Orthorhombic Ta3V2Re6Si from first principles

Ta3V2Re6Si was derived from V5Mn6Si (Cmmm) by replacing Mn by Re, then replacing 60% of the V by Ta in an ordered pattern.

Method
Structure relaxed by r2SCAN in the program VASP. Relaxed separately: PBEsol (VASP), the machine-learned potential PET-MAD-S 1.6 and N12 (VASP).

Computing times, on virtual CPUs of a shared Intel Xeon server
Method | k-points | One run
r2SCAN (VASP) | 8×8×5 | not given
r2SCAN (GPAW) | 8×8×5 | 7.4 min on 8 CPUs
PBEsol (VASP) | 8×8×5 | not given
N12 (VASP) | 8×8×5 | not given
PET-MAD-S 1.6 | n/a | under 1 s on 1 CPU
One run is the wall time to compute the 12-atom cell from scratch, at fixed geometry with those k-points, plus any analysis of its bands, orbitals and charges, which differs between methods.

N12 is a nonseparable gradient functional of the Minnesota family, fitted to molecules and solids. The density of states is a broadened average over interpolated bands, and can be 20% or more from the value at the Fermi level itself.

Structure
The crystal is orthorhombic, Cmmm (No. 65), with a = 4.395 Å, b = 13.191 Å, c = 6.204 Å. Its sites are Si 2d (0, 0, 1/2); Ta 2a (0, 0, 0), 4j (0, 0.3358, 1/2); V 4i (0, 0.3323, 0); Re 4l (0, 1/2, 0.248), 8n (0, 0.1685, 0.244).

Properties
Property | r2SCAN | PBEsol | PET-MAD-S 1.6 | N12
Formation energy (eV/atom) | −0.386 | −0.315 | −0.366 | −0.311
Volume per atom (Å³) | 14.99 | 14.77 | 14.98 | 14.73
Bulk modulus (GPa) | n/a | n/a | 218 | n/a
Density of states within 0.4 eV of E_F (states/eV per atom) | 0.39 | 0.44 | n/a | 0.45

It has no band gap in r2SCAN, and the states at the Fermi level are mainly Re d.

Stability
At 0 K, PET-MAD-S 1.6 finds no imaginary vibration at the zone centre. Its r2SCAN energy of mixing from V5Re6Si and Ta5Re6Si in the Cmmm structure is +38 meV/atom.